Relaxed structures: GeAs2Te4

In GeAs2Te4, one Ge atom in 4 was replaced by Mn or Cu. All runs used one cell of 28 atoms, in which the atoms and the lattice relaxed.

GeAs2Te4 (R-3m), relaxed in vdW-DF3-opt1 (Quantum ESPRESSO):
{"group": "R-3m", "cell": {"a": 4.109, "c": 39.232}, "sites": [["As", "6c", 0, 0, 0.4246], ["Ge", "3a", 0, 0, 0], ["Te", "6c", 0, 0, 0.1315], ["Te", "6c", 0, 0, 0.289]]}

GeAs2Te4 (R-3m), relaxed in LDA (CP2K):
{"group": "R-3m", "cell": {"a": 4.066, "c": 39.102}, "sites": [["As", "6c", 0, 0, 0.4239], ["Ge", "3a", 0, 0, 0], ["Te", "6c", 0, 0, 0.1306], ["Te", "6c", 0, 0, 0.2894]]}

Mn substituting for Ge in GeAs2Te4 (R-3m), 1 in 4, spin-polarized, relaxed in r2SCAN+rVV10 (our DFT code):
{"group": "R-3m", "cell": {"a": 8.165, "c": 40.084}, "sites": [["As", "6c", 0, 0, 0.4231], ["As", "18h", 0.001, 0.5005, 0.5778], ["Ge", "9e", 0, 0.5, 0], ["Mn", "3a", 0, 0, 0], ["Te", "6c", 0, 0, 0.1281], ["Te", "6c", 0, 0, 0.2902], ["Te", "18h", 0.0006, 0.5003, 0.1279], ["Te", "18h", 0.0062, 0.5031, 0.7089]]}

Mn substituting for Ge in GeAs2Te4 (R-3m), 1 in 4, spin-polarized, relaxed in rVV10 (our DFT code):
{"group": "R-3m", "cell": {"a": 8.378, "c": 39.948}, "sites": [["As", "6c", 0, 0, 0.4245], ["As", "18h", 0.001, 0.5005, 0.5753], ["Ge", "9e", 0, 0.5, 0], ["Mn", "3a", 0, 0, 0], ["Te", "6c", 0, 0, 0.1316], ["Te", "6c", 0, 0, 0.2887], ["Te", "18h", 0.0018, 0.5009, 0.1306], ["Te", "18h", 0.011, 0.5055, 0.7095]]}

Mn substituting for Ge in GeAs2Te4 (R-3m), 1 in 4, spin-polarized, relaxed in LDA (CP2K):
{"group": "R-3m", "cell": {"a": 8.116, "c": 38.813}, "sites": [["As", "6c", 0, 0, 0.4232], ["As", "18h", 0.0005, 0.5003, 0.576], ["Ge", "9e", 0, 0.5, 0], ["Mn", "3a", 0, 0, 0], ["Te", "6c", 0, 0, 0.1316], ["Te", "6c", 0, 0, 0.2891], ["Te", "18h", 0.0017, 0.5009, 0.1305], ["Te", "18h", 0.0102, 0.5051, 0.7091]]}

Cu substituting for Ge in GeAs2Te4 (R-3m), 1 in 4, relaxed in r2SCAN+rVV10 (our DFT code):
{"group": "R-3m", "cell": {"a": 8.12, "c": 39.35}, "sites": [["As", "6c", 0, 0, 0.419], ["As", "18h", 0.0009, 0.5004, 0.4245], ["Cu", "3a", 0, 0, 0], ["Ge", "9e", 0, 0.5, 0], ["Te", "6c", 0, 0, 0.1317], ["Te", "6c", 0, 0, 0.2894], ["Te", "18h", 0.0044, 0.5022, 0.1296], ["Te", "18h", 0.0101, 0.505, 0.7085]]}

Cu substituting for Ge in GeAs2Te4 (R-3m), 1 in 4, relaxed in rVV10 (our DFT code):
{"group": "R-3m", "cell": {"a": 8.344, "c": 39.594}, "sites": [["As", "6c", 0, 0, 0.4203], ["As", "18h", 0.0008, 0.5004, 0.4264], ["Cu", "3a", 0, 0, 0], ["Ge", "9e", 0, 0.5, 0], ["Te", "6c", 0, 0, 0.1339], ["Te", "6c", 0, 0, 0.2883], ["Te", "18h", 0.0051, 0.5025, 0.1315], ["Te", "18h", 0.0114, 0.5057, 0.7094]]}

Cu substituting for Ge in GeAs2Te4 (R-3m), 1 in 4, relaxed in vdW-DF3-opt1 (Quantum ESPRESSO):
{"group": "R-3m", "cell": {"a": 8.158, "c": 38.624}, "sites": [["As", "6c", 0, 0, 0.4204], ["As", "18h", 0, 0.5, 0.4261], ["Cu", "3a", 0, 0, 0], ["Ge", "9e", 0, 0.5, 0], ["Te", "6c", 0, 0, 0.135], ["Te", "6c", 0, 0, 0.2884], ["Te", "18h", 0.0056, 0.5028, 0.1324], ["Te", "18h", 0.012, 0.506, 0.7093]]}

Cu substituting for Ge in GeAs2Te4 (R-3m), 1 in 4, relaxed in LDA (CP2K):
{"group": "R-3m", "cell": {"a": 8.077, "c": 38.425}, "sites": [["As", "6c", 0, 0, 0.4198], ["As", "18h", 0.0001, 0.5001, 0.4255], ["Cu", "3a", 0, 0, 0], ["Ge", "9e", 0, 0.5, 0], ["Te", "6c", 0, 0, 0.1342], ["Te", "6c", 0, 0, 0.2887], ["Te", "18h", 0.0056, 0.5028, 0.1316], ["Te", "18h", 0.0121, 0.506, 0.709]]}
